Computed properties of Pb2LaIrO6 (R-3)

Pb2LaIrO6 was built from Ba2LaIrO6 (R-3) by replacing Ba by Pb.

Structure relaxed by PBE in the program VASP. Also run on that structure: the hybrid HSEsol (VASP) and TPSS (VASP). Relaxed separately: the machine-learned potential MACE-MPA-0.

Computing times, on virtual CPUs of a shared server
Method | k-points | One run
PBE (VASP) | 6×6×6 | 7.5 min on 4 CPUs
TPSS (VASP) | 6×6×6 | 16 min on 6 CPUs
HSEsol (VASP) | 3×3×3 | 12 min on 6 CPUs
MACE-MPA-0 | n/a | under 1 s on 1 CPU
One run is the wall time to compute the 10-atom cell from scratch, at fixed geometry with those k-points, plus any analysis of its bands, orbitals and charges, which differs between methods.

The density of states is a broadened average over interpolated bands, and can be 20% or more from the value at the Fermi level itself. The spins were started parallel, and another order may lie lower.

The crystal is trigonal (R-3). Its primitive cell in extended XYZ format, in Å:
10
Lattice="3.0857 -1.7815 4.6966 0 3.5631 4.6966 -3.0857 -1.7815 4.6966" pbc="T T T"
O -1.551 -0.329 5.841
O 1.06 -1.178 5.841
O 0.49 1.507 5.841
O 1.551 0.329 8.249
O -1.06 1.178 8.249
O -0.49 -1.507 8.249
Pb 0 0 3.834
Pb 0 0 10.256
La 0 0 0
Ir 0 0 7.045

At 0 K, MACE-MPA-0 finds no imaginary vibration in a supercell of 80 atoms.

Property | Method and value
Formation energy (eV/atom) | PBE gives −1.553, MACE-MPA-0 gives −1.707
Spin moment per atom (μB) | PBE gives 0.14, HSEsol gives 0.20, TPSS gives 0.00
Volume per atom (Å³) | PBE gives 15.49, MACE-MPA-0 gives 15.51
Bulk modulus (GPa) | MACE-MPA-0 gives 80
Density of states at E_F (states/eV per atom) | PBE gives 0.55, TPSS gives 0.63

It has no band gap in PBE, and the states at the Fermi level are mainly Ir d and O p. In Quantum ESPRESSO, PBE converged to another spin state.